Relaxed structures: Al3InN4

In Al3InN4, one In atom in 4 was replaced by Fe or Sn. All runs used one cell of 32 atoms, in which the atoms and the lattice relaxed.

Fe substituting for In in Al3InN4 (P-43m), 1 in 4, spin-polarized, relaxed in r2SCAN (VASP):
{"group": "I-43m", "cell": {"a": 8.988}, "sites": [["Al", "24g", 0.0017, 0.2479, 0.2479], ["Fe", "2a", 0, 0, 0], ["In", "6b", 0, 0, 0.5], ["N", "8c", 0.1264, 0.1264, 0.8736], ["N", "24g", 0.1337, 0.3636, 0.6364]]}

Fe substituting for In in Al3InN4 (P-43m), 1 in 4, spin-polarized, relaxed in PBE (VASP):
{"group": "I-43m", "cell": {"a": 9.056}, "sites": [["Al", "24g", 0.0018, 0.2478, 0.2478], ["Fe", "2a", 0, 0, 0], ["In", "6b", 0, 0, 0.5], ["N", "8c", 0.1261, 0.1261, 0.8739], ["N", "24g", 0.1338, 0.3635, 0.6365]]}

Sn substituting for In in Al3InN4 (P-43m), 1 in 4, spin-polarized, relaxed in r2SCAN (VASP):
{"group": "I-43m", "cell": {"a": 9.062}, "sites": [["Al", "24g", 0.002, 0.2511, 0.2511], ["In", "6b", 0, 0, 0.5], ["N", "8c", 0.1319, 0.1319, 0.8681], ["N", "24g", 0.1344, 0.3644, 0.6356], ["Sn", "2a", 0, 0, 0]]}

Sn substituting for In in Al3InN4 (P-43m), 1 in 4, spin-polarized, relaxed in PBE (VASP):
{"group": "I-43m", "cell": {"a": 9.145}, "sites": [["Al", "24g", 0.0018, 0.251, 0.251], ["In", "6b", 0, 0, 0.5], ["N", "8c", 0.1329, 0.1329, 0.8671], ["N", "24g", 0.1346, 0.3643, 0.6357], ["Sn", "2a", 0, 0, 0]]}
